Relaxed structures: Zr2V2WRe

Shear strain was applied to Zr2V2WRe between [010] and [100]. The strain is the decrease of the right angle between them, in hundredths of a radian. Indices refer to the conventional cell of the ordered crystal (C2/m). On the hexagonal axes of the simpler crystal in which V and W aren't told apart, [010] is of the type <11-20>. Only the atoms relaxed in the strained cells.

Zr2V2WRe (C2/m), +1.5% shear strain between [010] and [100], relaxed in PBEsol:
{"group": "P-1", "cell": {"a": 5.162, "b": 5.216, "c": 5.23, "alpha": 60.44, "beta": 60.47, "gamma": 60.58}, "sites": [["Re", "1c", 0, 0.5, 0], ["V", "1e", 0.5, 0.5, 0], ["V", "1g", 0, 0.5, 0.5], ["W", "1a", 0, 0, 0], ["Zr", "2i", 0.375, 0.8741, 0.3748]]}

Zr2V2WRe (C2/m), +3% shear strain between [010] and [100], relaxed in PBEsol:
{"group": "P-1", "cell": {"a": 5.128, "b": 5.217, "c": 5.233, "alpha": 90.98, "beta": 118.95, "gamma": 119.35}, "sites": [["Re", "1c", 0, 0.5, 0], ["V", "1e", 0.5, 0.5, 0], ["V", "1h", 0.5, 0.5, 0.5], ["W", "1a", 0, 0, 0], ["Zr", "2i", 0.2502, 0.8741, 0.6253]]}

Zr2V2WRe (C2/m), +4.5% shear strain between [010] and [100], relaxed in PBEsol:
{"group": "P-1", "cell": {"a": 5.094, "b": 5.213, "c": 5.234, "alpha": 60.73, "beta": 61.7, "gamma": 60.8}, "sites": [["Re", "1e", 0.5, 0.5, 0], ["V", "1c", 0, 0.5, 0], ["V", "1g", 0, 0.5, 0.5], ["W", "1a", 0, 0, 0], ["Zr", "2i", 0.3762, 0.874, 0.3746]]}
